Computed properties of HfV3In2C2 (P3m1)

The starting structure is a calculated one from the Open Quantum Materials Database.

Method
r2SCAN: meta-GGA DFT (our DFT code), gave the structure
HSE06: hybrid DFT (our DFT code), at the r2SCAN geometry
PBEsol: plane-wave DFT (our DFT code), relaxed for itself
PET-MAD-S 1.6: machine-learned potential, relaxed for itself

Computing times, on virtual CPUs of a shared AMD EPYC server
Method | k-points | One run
r2SCAN (our DFT code) | 14×14×3 | 76 s on 1 CPU
r2SCAN (VASP) | 14×14×3 | not given
PBEsol (our DFT code) | 14×14×3 | 48 s on 1 CPU
r2SCAN+rVV10 (our DFT code) | 14×14×3 | 35 s on 1 CPU
HSE06 (our DFT code) | 13×13×3 | 49 s on 8 CPUs
HISS (our DFT code) | 13×13×3 | 61 s on 8 CPUs
PET-MAD-S 1.6 | n/a | under 1 s on 1 CPU
One run is the wall time to compute the 8-atom cell from scratch, at fixed geometry with those k-points, plus any analysis of its bands, orbitals and charges, which differs between methods.

The formation energy's elemental references include diamond-cubic C. HSE06 tends to make a metal's bands too wide and its moments too large, so a GGA is often nearer to measurement. The density of states is a broadened average over interpolated bands, and can be 20% or more from the value at the Fermi level itself.

Structure
Trigonal, P3m1 (No. 156), with a = 3.093 Å, c = 13.841 Å
C 1c (2/3, 1/3, 0.4241), 1c (2/3, 1/3, 0.9036)
V 1a (0, 0, 0.3529), 1b (1/3, 2/3, 0.4957), 1b (1/3, 2/3, 0.8297)
In 1a (0, 0, 0.6634), 1b (1/3, 2/3, 0.1861)
Hf 1a (0, 0, 0.0010)

Properties
Property | r2SCAN | HSE06 | PBEsol | PET-MAD-S 1.6
Formation energy (eV/atom) | −0.512 | n/a | −0.475 | −0.520
Volume per atom (Å³) | 14.33 | n/a | 14.00 | 14.38
Bulk modulus (GPa) | n/a | n/a | 150 | 131
Density of states at E_F (states/eV per atom) | 0.64 | 0.43 | 0.66 | n/a
Shear modulus (GPa) | n/a | n/a | 96 | 87
Debye temperature from elasticity (K) | n/a | n/a | 455 | 435
Highest phonon at Γ (cm⁻¹) | n/a | n/a | 680 | 640

It has no band gap in r2SCAN, and the states at the Fermi level are mainly V d. It has none in HSE06 or HISS either.

Stability
At 0 K, PBEsol finds no imaginary vibration at the zone centre.